Crystal record: Sr3V2O6 (C2/m)

The starting structure is that of Sr3Fe2O6 (I4/mmm), with Fe replaced by V.

Method
VASP relaxed the atoms and the lattice in PBE+U, with PBE PAW potentials (O, V_pv, Sr_sv), a 520 eV cutoff, Gaussian smearing of 0.05 eV, U = 3.25 eV on V d and 6×6×6 k-points along the computed cell's own vectors. r2SCAN was run once at that geometry, with no U, from the same starting spins. The spins are collinear and spin–orbit coupling is left out, so no moment has an orbital part. An atom's moment is the part within a sphere round it, so the atoms' moments needn't add up to the cell's. In a test, such moments on V to Ni lay typically 0.2 to 0.4 μB from measured ordered moments. In a test, a search of spin orders like the one below ended with antiparallel spins for three in four known antiferromagnets, and with parallel ones for seven in eight ferromagnets.

Computing times, on virtual CPUs of a shared server
Method | k-points | Work | Runs | Total CPU time
PBE+U (VASP) | 6×6×6 | 1 cell of 11 atoms, relaxed | 19 | 8.5 h
r2SCAN (VASP) | 6×6×6 | 1 cell of 11 atoms, fixed geometry | 1 | 5.7 h
A total includes any relaxation, mostly from another method's geometry, and further runs for band edges, spin states, other properties or references, whose cells and meshes can differ.

The PBE+U formation energy is against the pure elements, each relaxed by the same method but with no U on V. It includes the fitted corrections of Wang et al. (2021) that the Materials Project uses: −0.687 eV for each O and −1.700 eV for each V. In a test on known compounds, such values lay typically 0.05 eV per atom from measured enthalpies, and over 0.18 in one case of ten. It doesn't show whether the crystal is stable against other compounds.

Structure
The crystal is monoclinic, C2/m (No. 12), with a = 20.628 Å, b = 3.901 Å, c = 4.055 Å, β = 101.1°. These and the sites are of the conventional cell, and the computed one has 11 atoms.

Element | Site | Position | Spin moment in PBE+U (μB) | Spin moment in r2SCAN (μB)
O | 4i | 0.6966, 0, 0.1805 | 0.01 | 0.02
O | 4i | 0.4119, 0, 0.4201 | 0.00 | 0.00
O | 4i | 0.0801, 0, 0.0726 | −0.01 | −0.01
V | 4i | 0.6005, 0, 0.1061 | 1.84 | 1.77
Sr | 4i | 0.1823, 0, 0.7008 | 0.01 | 0.01
Sr | 2c | 0, 0, 1/2 | 0.01 | 0.01

Results
Property | Method and value
Net spin moment of the 11-atom cell | PBE+U gives 4.00 μB, r2SCAN gives 4.00 μB
Formation energy | PBE+U gives −2.849 eV/atom
Volume | PBE+U gives 14.56 Å³ per atom

In PBE+U the state given has parallel spins, and a gap at the computed k-points. Its spins started with sizes of 3 μB on V. The crystal was first relaxed from a start with parallel spins, and two other patterns of signs were then tried at that geometry. The first state was taken further. The nearest other had antiparallel spins that cancel, and lay within 1 meV per atom of V of it, above or below. So small a difference leaves the true order open. While the symmetry was kept, the lowest of these states had partly filled d levels and no gap. So it was relaxed again with no symmetry, which lets the d orbitals fill otherwise. That lowered it by 80 meV per atom, and gave the structure and values here. The orders weren't compared again. Any distortions of under 0.02 Å were then averaged out. The crystal started in the space group I4/mmm and ended in C2/m. That change may belong to this one state at 0 K, and need not be seen in a sample.